Relaxed structures: MgFe6Ge6

Films of MgFe6Ge6 with (10-11) faces were cut to different thicknesses. Each has the bulk's composition, and bare surfaces. The in-plane lattice was held at the bulk's, and all atoms relaxed.

MgFe6Ge6 (P6/mmm), spin-polarized, relaxed in PBEsol:
{"group": "P6/mmm", "cell": {"a": 4.962, "c": 7.885}, "sites": [["Fe", "6i", 0, 0.5, 0.2495], ["Ge", "2c", "1/3", "2/3", 0], ["Ge", "2d", "1/3", "2/3", 0.5], ["Ge", "2e", 0, 0, 0.3399], ["Mg", "1a", 0, 0, 0]]}

The (10-11) surface of MgFe6Ge6 (P6/mmm), 3.8 Å film, spin-polarized, relaxed in PBEsol:
13
Lattice="4.9621 0 0 -2.4811 8.98 0 0 0 15.5652" pbc="T T F"
Ge 2.481 3.686 5.597
Fe 0 3.165 6.147
Ge 0 0.894 6.802
Fe -1.268 4.61 7.38
Fe 1.268 4.61 7.38
Ge 0 6.597 7.388
Mg 2.481 2.056 7.783
Ge 2.481 6.495 8.177
Fe -1.213 8.483 8.185
Fe 1.213 8.483 8.185
Ge 0 3.219 8.764
Fe 0 0.948 9.418
Ge 2.481 0.427 9.968

The (10-11) surface of MgFe6Ge6 (P6/mmm), 3.8 Å film, spin-polarized, relaxed in r2SCAN (doubtful):
13
Lattice="5.0494 0 0 -2.5247 9.2772 0 0 0 15.5652" pbc="T T F"
Ge 2.525 3.755 5.515
Fe 0 3.194 5.973
Ge 0 0.939 6.84
Fe -1.219 4.779 7.291
Fe 1.219 4.779 7.291
Ge 0 6.909 7.391
Mg 2.525 2.124 7.783
Ge 2.525 6.617 8.175
Fe -1.305 8.747 8.275
Fe 1.305 8.747 8.275
Ge 0 3.309 8.725
Fe 0 1.055 9.592
Ge 2.525 0.494 10.05

The (10-11) surface of MgFe6Ge6 (P6/mmm), 7.5 Å film, spin-polarized, relaxed in PBEsol:
26
Lattice="4.9621 0 0 -2.4811 8.98 0 0 0 19.3385" pbc="T T F"
Ge 0 1.374 6.432
Ge 2.481 4.422 6.506
Fe 0 3.809 6.814
Ge 0 6.264 6.907
Fe -1.143 8.471 7.047
Fe 1.143 8.471 7.047
Mg 2.481 1.949 7.582
Ge 2.481 6.842 8.175
Fe -1.227 4.794 8.656
Fe 1.227 4.794 8.656
Fe 0 0.316 8.819
Ge 0 2.725 9.054
Ge 0 8.729 9.227
Ge 0 6.42 10.112
Ge 2.481 3.444 10.284
Fe 2.481 5.853 10.52
Fe 1.254 1.375 10.683
Fe 3.708 1.375 10.683
Ge 2.481 8.308 11.163
Mg 0 4.22 11.757
Fe -1.143 6.679 12.292
Fe 1.143 6.679 12.292
Ge 0 8.885 12.432
Fe 2.481 2.36 12.525
Ge 0 1.747 12.832
Ge 2.481 4.795 12.907

The (10-11) surface of MgFe6Ge6 (P6/mmm), 7.5 Å film, spin-polarized, relaxed in r2SCAN (doubtful):
26
Lattice="5.0494 0 0 -2.5247 9.2772 0 0 0 19.3385" pbc="T T F"
Ge 0 1.518 6.4
Ge 2.525 4.469 6.465
Fe 0 4.036 6.74
Ge 0 6.493 6.889
Fe -1.261 8.747 6.888
Fe 1.261 8.747 6.888
Mg 2.525 1.975 7.687
Ge 2.525 7.081 8.211
Fe -1.24 4.978 8.644
Fe 1.24 4.978 8.644
Fe 0 0.345 8.793
Ge 0 2.827 9.008
Ge 0 8.959 9.169
Ge 0 6.692 10.17
Ge 2.525 3.546 10.33
Fe 2.525 6.029 10.545
Fe 1.285 1.396 10.694
Fe 3.764 1.396 10.694
Ge 2.525 8.57 11.127
Mg 0 4.398 11.652
Ge 0 9.158 12.449
Fe -1.261 6.903 12.45
Fe 1.261 6.903 12.45
Fe 2.525 2.337 12.599
Ge 0 1.904 12.874
Ge 2.525 4.855 12.939

The (10-11) surface of MgFe6Ge6 (P6/mmm), 11.3 Å film, spin-polarized, relaxed in PBEsol:
39
Lattice="4.9621 0 0 -2.4811 8.98 0 0 0 23.1118" pbc="T T F"
Ge 0 1.384 6.357
Ge 2.481 4.487 6.556
Fe 0 3.835 6.841
Ge 0 6.265 6.92
Fe -1.147 8.465 7.003
Fe 1.147 8.465 7.003
Mg 2.481 1.95 7.437
Ge 2.481 6.846 8.178
Fe 0 0.342 8.74
Fe -1.216 4.822 8.729
Fe 1.216 4.822 8.729
Ge 0 2.715 8.99
Ge 0 8.763 9.165
Ge 0 6.486 10.228
Ge 2.481 3.404 10.255
Fe 2.481 5.833 10.56
Fe 1.234 1.384 10.658
Fe 3.728 1.384 10.658
Ge 2.481 8.251 10.901
Mg 0 4.113 11.556
Ge 0 8.954 12.211
Fe -1.234 6.841 12.454
Fe 1.234 6.841 12.454
Fe 2.481 2.393 12.552
Ge 0 1.74 12.883
Ge 2.481 4.821 12.856
Ge 2.481 8.442 13.947
Ge 0 5.51 14.122
Fe 1.216 3.403 14.383
Fe 3.747 3.403 14.383
Fe 0 7.883 14.372
Ge 2.481 1.38 14.934
Mg 2.481 6.275 15.675
Fe -1.334 8.741 16.109
Fe 1.334 8.741 16.109
Ge 0 1.96 16.192
Fe 0 4.39 16.27
Ge 2.481 3.739 16.556
Ge 0 6.841 16.755

The (10-11) surface of MgFe6Ge6 (P6/mmm), 11.3 Å film, spin-polarized, relaxed in r2SCAN (doubtful):
39
Lattice="5.0494 0 0 -2.5247 9.2772 0 0 0 23.1118" pbc="T T F"
Ge 0 1.549 6.345
Ge 2.525 4.548 6.432
Fe 0 4.072 6.725
Ge 0 6.516 6.848
Fe -1.256 8.773 6.832
Fe 1.256 8.773 6.832
Mg 2.525 2.015 7.582
Ge 2.525 7.09 8.138
Fe -1.244 5.019 8.65
Fe 1.244 5.019 8.65
Fe 0 0.378 8.725
Ge 0 2.844 8.943
Ge 0 8.981 9.089
Ge 2.525 3.55 10.247
Ge 0 6.705 10.191
Fe 1.261 1.437 10.632
Fe 3.788 1.437 10.632
Fe 2.525 6.041 10.566
Ge 2.525 8.523 10.897
Mg 0 4.249 11.556
Ge 0 9.252 12.215
Fe 2.525 2.456 12.546
Fe -1.261 7.061 12.48
Fe 1.261 7.061 12.48
Ge 0 1.793 12.921
Ge 2.525 4.948 12.865
Ge 2.525 8.794 14.023
Ge 0 5.654 14.169
Fe 0 8.12 14.387
Fe 1.244 3.479 14.462
Fe 3.806 3.479 14.462
Ge 2.525 1.407 14.974
Mg 2.525 6.483 15.53
Ge 0 1.982 16.264
Fe -1.268 9.002 16.28
Fe 1.268 9.002 16.28
Fe 0 4.425 16.387
Ge 2.525 3.95 16.68
Ge 0 6.949 16.767
